H5NI2 (Imm2)

This crystal was built from H5NCl2 (Cm) by replacing Cl by I.

Method
Structure relaxed by HSE06+D3 in the program VASP. Relaxed separately: r2SCAN+D3(BJ) (our DFT code).

Computing times, on virtual CPUs of a shared AMD EPYC server
Method | k-points | One run
HSE06+D3 (VASP) | 4×4×4 | not given
r2SCAN+D3(BJ) (our DFT code) | 6×6×6 | 63 s on 1 CPU
GLLB-SC (GPAW) | 6×6×6 | not given
DD-PBE0 (our DFT code) | 4×4×4 | 81 s on 1 CPU
HSE06+BSE (VASP) | 8×8×8 | not given
One run is the wall time to compute the 8-atom cell from scratch, at fixed geometry with those k-points, plus any analysis of its bands, orbitals and charges, which differs between methods. One run of DD-PBE0 (our DFT code) leaves out the run for its permittivity. Semilocal runs correct the energies, forces and stresses of HSE06+D3 (VASP) for a coarse k-mesh, and a single run's time leaves them out. The time of a method with +BSE in its name includes its semilocal bands and screening, but not the run whose gap it borrows.

Spin-orbit coupling is left out of the properties listed below, though the crystal holds I. The formation energy's elemental references include the I2 molecule. HSE06+D3 (VASP): In tests on layered crystals, this functional mostly had a layer's own lattice within 1%, but put the layers 2 to 3% too far apart. The HSE06+D3 k-mesh is coarse, which can put its gap about 0.05 eV off.

Structure
The crystal is orthorhombic (Imm2). Its primitive cell in JSON:
{"lattice_angstrom": [[5.0437, -3.187, 0.2688], [5.0437, 3.187, 0.2688], [-4.2455, 0.0, 4.7186]], "species": ["H", "H", "H", "H", "H", "N", "I", "I"], "fractional": [[0.9521, 0.9521, 0.453], [0.0792, 0.0792, 0.948], [0.0792, 0.0792, 0.2122], [0.7953, 0.0597, 0.9284], [0.0597, 0.7953, 0.9284], [0.003, 0.003, 0.0039], [0.7396, 0.7396, 0.2405], [0.2557, 0.2557, 0.7565]]}

Properties
Band gap (eV): HSE06+D3 gives 4.64, r2SCAN+D3(BJ) gives 4.07
Formation energy (eV/atom): r2SCAN+D3(BJ) gives −0.453
Volume per atom (Å³): HSE06+D3 gives 19.87, r2SCAN+D3(BJ) gives 19.44
Harmonic-mean electron mass (m_e): r2SCAN+D3(BJ) gives 0.352

In HSE06+D3 the valence edge is mainly I p; the conduction edge is mainly I s, I p and H s. Local-orbital PBEsol+D3(BJ) in the program SIESTA disagrees on the formation energy, giving −0.673 eV/atom. LDA in the program VASP disagrees on the formation energy, giving −0.610 eV/atom. Excitons were added by the Bethe-Salpeter equation (HSE06+BSE, in VASP), on PBEsol bands moved rigidly to the gap of HSE06+D3. In tests, such excitons' binding energies lay up to 35% above those of published calculations. The ions are held still. In a polar crystal their screening weakens the real binding, at times severalfold if it is well under 1 eV. The equation's k-mesh and limited bands can put its refractive index 5% off, or 10% near the absorption edge. HSE06's gap is often 1 to 3 eV too narrow in a wide-gap crystal, and about 1 eV in a thin film, which puts the excitons too low by as much, and an index up to 15% too high. In HSE06+BSE, the lowest direct exciton's binding energy is 1.01 eV, the lowest bright exciton's energy is 3.72 eV and the mean refractive index at 589 nm is 2.08. The binding energy counts from the smallest direct gap, and that exciton is bright.

Stability
At 0 K, HSE06+D3 finds no imaginary vibration at the zone centre, though the machine-learned potential PET-MAD-S 1.6+D3(BJ) finds almost no stiffness against one strain.